Relaxed structures: SrRhNiBiSb

Shear strain was applied to SrRhNiBiSb between [100] and [001]. The strain is the decrease of the right angle between them, in hundredths of a radian. Indices refer to the conventional cell of the ordered crystal (P4/nmm). Only the atoms relaxed in the strained cells.

SrRhNiBiSb (P4/nmm), relaxed in r2SCAN (VASP):
{"group": "P4/nmm", "origin": 2, "cell": {"a": 4.616, "c": 10.43}, "sites": [["Bi", "2b", 0.25, 0.75, 0.5], ["Ni", "2c", 0.25, 0.25, 0.633], ["Rh", "2a", 0.25, 0.75, 0], ["Sb", "2c", 0.25, 0.25, 0.8726], ["Sr", "2c", 0.25, 0.25, 0.2408]]}

SrRhNiBiSb (P4/nmm), relaxed in PBEsol (VASP):
{"group": "P4/nmm", "origin": 2, "cell": {"a": 4.569, "c": 10.387}, "sites": [["Bi", "2b", 0.25, 0.75, 0.5], ["Ni", "2c", 0.25, 0.25, 0.6334], ["Rh", "2a", 0.25, 0.75, 0], ["Sb", "2c", 0.25, 0.25, 0.8718], ["Sr", "2c", 0.25, 0.25, 0.2405]]}

SrRhNiBiSb (P4/nmm), +2.25% shear strain between [100] and [001], relaxed in r2SCAN (VASP):
{"group": "P2_1/m", "cell": {"a": 4.617, "b": 4.616, "c": 10.429, "beta": 91.29}, "sites": [["Bi", "2e", 0.2502, 0.25, 0.5], ["Ni", "2e", 0.2532, 0.75, 0.633], ["Rh", "2e", 0.2386, 0.25, 0.9999], ["Sb", "2e", 0.254, 0.75, 0.8728], ["Sr", "2e", 0.2509, 0.75, 0.2407]]}

SrRhNiBiSb (P4/nmm), +2.25% shear strain between [100] and [001], relaxed in PBEsol (VASP):
{"group": "P2_1/m", "cell": {"a": 4.57, "b": 4.569, "c": 10.388, "beta": 91.29}, "sites": [["Bi", "2e", 0.2502, 0.25, 0.5], ["Ni", "2e", 0.2537, 0.75, 0.6335], ["Rh", "2e", 0.2397, 0.25, 0.9999], ["Sb", "2e", 0.2533, 0.75, 0.8719], ["Sr", "2e", 0.2513, 0.75, 0.2403]]}

SrRhNiBiSb (P4/nmm), +4.5% shear strain between [100] and [001], relaxed in r2SCAN (VASP):
{"group": "P2_1/m", "cell": {"a": 4.618, "b": 4.616, "c": 10.431, "beta": 92.58}, "sites": [["Bi", "2e", 0.2505, 0.25, 0.4999], ["Ni", "2e", 0.2561, 0.75, 0.6332], ["Rh", "2e", 0.2299, 0.25, 0.9996], ["Sb", "2e", 0.2563, 0.75, 0.8732], ["Sr", "2e", 0.2527, 0.75, 0.2404]]}

SrRhNiBiSb (P4/nmm), +4.5% shear strain between [100] and [001], relaxed in PBEsol (VASP):
{"group": "P2_1/m", "cell": {"a": 4.571, "b": 4.569, "c": 10.39, "beta": 92.58}, "sites": [["Bi", "2e", 0.2504, 0.25, 0.4998], ["Ni", "2e", 0.2573, 0.75, 0.6337], ["Rh", "2e", 0.2311, 0.25, 0.9998], ["Sb", "2e", 0.2555, 0.75, 0.8723], ["Sr", "2e", 0.253, 0.75, 0.2401]]}

SrRhNiBiSb (P4/nmm), +6.75% shear strain between [100] and [001], relaxed in r2SCAN (VASP):
{"group": "P2_1/m", "cell": {"a": 4.619, "b": 4.616, "c": 10.434, "beta": 93.87}, "sites": [["Bi", "2e", 0.2507, 0.25, 0.4997], ["Ni", "2e", 0.2589, 0.75, 0.6335], ["Rh", "2e", 0.2233, 0.25, 0.9994], ["Sb", "2e", 0.2573, 0.75, 0.8737], ["Sr", "2e", 0.2548, 0.75, 0.24]]}

SrRhNiBiSb (P4/nmm), +6.75% shear strain between [100] and [001], relaxed in PBEsol (VASP):
{"group": "P2_1/m", "cell": {"a": 4.572, "b": 4.569, "c": 10.393, "beta": 93.87}, "sites": [["Bi", "2e", 0.2505, 0.25, 0.4995], ["Ni", "2e", 0.261, 0.75, 0.634], ["Rh", "2e", 0.2244, 0.25, 0.9996], ["Sb", "2e", 0.2566, 0.75, 0.8727], ["Sr", "2e", 0.2552, 0.75, 0.2396]]}
